BaAuAg (C2/m)

This crystal was derived from SrAuAg (C2/m) by replacing Sr by Ba.

The geometry is from PBEsol (VASP, 520 eV cutoff) under symmetry constraints. Values from the machine-learned potential SevenNet-l3i5 follow a separate relaxation.

Computing times, on virtual CPUs of a shared AMD EPYC server
Method | k-points | One run
PBEsol (VASP) | 9×9×7 | 1.8 min on 16 CPUs
r2SCAN (VASP) | 9×9×7 | 3.9 min on 12 CPUs
SevenNet-l3i5 | n/a | under 1 s on 1 CPU
One run is the wall time to compute the 6-atom cell from scratch, at fixed geometry with those k-points, plus any analysis of its bands, orbitals and charges, which differs between methods.

The relaxed crystal lies within 0.1 Å of the higher symmetry Immm. In a test of crystals so near a higher symmetry, about one in twenty had stopped over 1 meV per atom short of its minimum. The density of states is a broadened average over interpolated bands, and can be 20% or more from the value at the Fermi level itself.

The crystal is monoclinic (C2/m). Its primitive cell in extended XYZ format, in Å:
6
Lattice="5.8492 -2.403 -0.3043 5.8492 2.403 -0.3043 -5.5671 0 6.1532" pbc="T T T"
Ba 10.285 0 0.941
Ba -4.154 0 4.603
Ag -0.725 0 4.925
Ag 6.856 0 0.62
Au 2.017 0 1.836
Au 4.114 0 3.709

Property | Method and value
Formation energy (eV/atom) | PBEsol gives −0.481, SevenNet-l3i5 gives −0.531
Volume per atom (Å³) | PBEsol gives 27.47, SevenNet-l3i5 gives 29.97
Bulk modulus (GPa) | SevenNet-l3i5 gives 40
Density of states at E_F (states/eV per atom) | PBEsol gives 0.40

It has no band gap in PBEsol.

At 0 K, SevenNet-l3i5 finds no imaginary vibration in a supercell of 48 atoms.